La3Ga2Al2Cl (Cm)

The starting structure is that of La3Ga4Cl (I4/mcm), with half of the Ga replaced by Al in one ordered arrangement.

We optimised the atoms and lattice with plane-wave PBEsol in VASP, keeping the symmetry. For comparison we relaxed it with the machine-learned potential MACE-MPA-0.

Computing times, on virtual CPUs of a shared server
Method | k-points | One run
PBEsol (VASP) | 5×5×5 | 3.7 min on 16 CPUs
MACE-MPA-0 | n/a | under 1 s on 1 CPU
One run is the wall time to compute the 16-atom cell from scratch, at fixed geometry with those k-points, plus any analysis of its bands, orbitals and charges, which differs between methods.

The density of states is a broadened average over interpolated bands, and can be 20% or more from the value at the Fermi level itself. The k-mesh alone can make changes of about 3% in the density of states, so its trend here is hardly resolved.

Formation energy (eV/atom): PBEsol gives −0.938, MACE-MPA-0 gives −0.907
Volume per atom (Å³): PBEsol gives 23.55, MACE-MPA-0 gives 24.79
Bulk modulus (GPa): MACE-MPA-0 gives 56
Density of states within 0.4 eV of E_F (states/eV per atom): PBEsol gives 0.44

It has no band gap in PBEsol. PBEsol in the program GPAW has no result, as it didn't converge within the allowed steps.

At 0 K, MACE-MPA-0 finds no imaginary vibration at the zone centre.

{"space_group": "Cm (No. 8)", "abc_angstrom": [11.31, 11.544, 8.071], "angles": [90, 134.34, 90], "sites": [["Al", "4b", 0.3005, 0.3604, 0.5012], ["Al", "2a", 0.5513, 0, 0.2032], ["Al", "2a", 0.1598, 0, 0.2221], ["Cl", "4b", 0.2501, 0.2498, 0.0015], ["Ga", "2a", 0.4406, 0, 0.7791], ["Ga", "4b", 0.2, 0.1476, 0.5005], ["Ga", "2a", 0.8467, 0, 0.7951], ["La", "2a", 0.1596, 0, 0.8155], ["La", "4b", 0.0025, 0.3398, 0.5033], ["La", "4b", 0.4984, 0.2501, 0.9981], ["La", "2a", 0.8391, 0, 0.1758]]}